Relaxed structures: BaCuCrTe3

In BaCuCrTe3, a fraction x of the Te atoms was replaced by S. Every composition used one cell of 12 atoms with 6 of these sites, and the atoms and the lattice relaxed.

BaCuCrTe3 (P21/m), spin-polarized, relaxed in PBEsol:
{"group": "P2_1/m", "cell": {"a": 8.443, "b": 4.192, "c": 9.521, "beta": 105.79}, "sites": [["Ba", "2e", 0.1991, 0.75, 0.2624], ["Cr", "2e", 0.3302, 0.25, 0.8505], ["Cu", "2e", 0.0673, 0.75, 0.5782], ["Te", "2e", 0.1245, 0.75, 0.8677], ["Te", "2e", 0.2484, 0.25, 0.5536], ["Te", "2e", 0.459, 0.25, 0.1428]]}

Ba2Cu2Cr2Te5S (Pm), spin-polarized, relaxed in PBEsol:
{"group": "Pm", "cell": {"a": 7.781, "b": 4.075, "c": 10.357, "beta": 109.42}, "sites": [["Ba", "1a", 0.7988, 0, 0.722], ["Ba", "1b", 0.2424, 0.5, 0.3048], ["Cr", "1a", 0.3071, 0, 0.8386], ["Cr", "1b", 0.6606, 0.5, 0.155], ["Cu", "1a", 0.9343, 0, 0.4187], ["Cu", "1b", 0.0751, 0.5, 0.5885], ["S", "1b", 0.1091, 0.5, 0.8167], ["Te", "1a", 0.28, 0, 0.5714], ["Te", "1a", 0.4158, 0, 0.1144], ["Te", "1a", 0.8912, 0, 0.1546], ["Te", "1b", 0.5556, 0.5, 0.8808], ["Te", "1b", 0.7299, 0.5, 0.4347]]}

BaCuCrTeS2 (P21/m), spin-polarized, relaxed in PBEsol:
{"group": "P2_1/m", "cell": {"a": 8.486, "b": 3.874, "c": 8.596, "beta": 108.44}, "sites": [["Ba", "2e", 0.1732, 0.75, 0.2513], ["Cr", "2e", 0.3046, 0.25, 0.8393], ["Cu", "2e", 0.0796, 0.75, 0.5948], ["S", "2e", 0.1331, 0.75, 0.8716], ["S", "2e", 0.2097, 0.25, 0.5426], ["Te", "2e", 0.475, 0.25, 0.1656]]}

Ba2Cu2Cr2TeS5 (Pm), spin-polarized, relaxed in PBEsol:
{"group": "Pm", "cell": {"a": 8.103, "b": 3.827, "c": 8.572, "beta": 108.55}, "sites": [["Ba", "1a", 0.7875, 0, 0.7431], ["Ba", "1b", 0.1749, 0.5, 0.2517], ["Cr", "1a", 0.3229, 0, 0.8413], ["Cr", "1b", 0.6882, 0.5, 0.1475], ["Cu", "1a", 0.9237, 0, 0.4077], ["Cu", "1b", 0.0867, 0.5, 0.5968], ["S", "1a", 0.231, 0, 0.5458], ["S", "1a", 0.8683, 0, 0.1249], ["S", "1b", 0.1335, 0.5, 0.8682], ["S", "1b", 0.5269, 0.5, 0.8568], ["S", "1b", 0.7852, 0.5, 0.4501], ["Te", "1a", 0.4712, 0, 0.1661]]}

BaCuCrS3 (P21/m), spin-polarized, relaxed in PBEsol:
{"group": "P2_1/m", "cell": {"a": 7.571, "b": 3.761, "c": 8.655, "beta": 109.06}, "sites": [["Ba", "2e", 0.2238, 0.75, 0.2615], ["Cr", "2e", 0.3248, 0.25, 0.8518], ["Cu", "2e", 0.0841, 0.75, 0.5967], ["S", "2e", 0.1217, 0.75, 0.8682], ["S", "2e", 0.2434, 0.25, 0.5563], ["S", "2e", 0.4697, 0.25, 0.138]]}
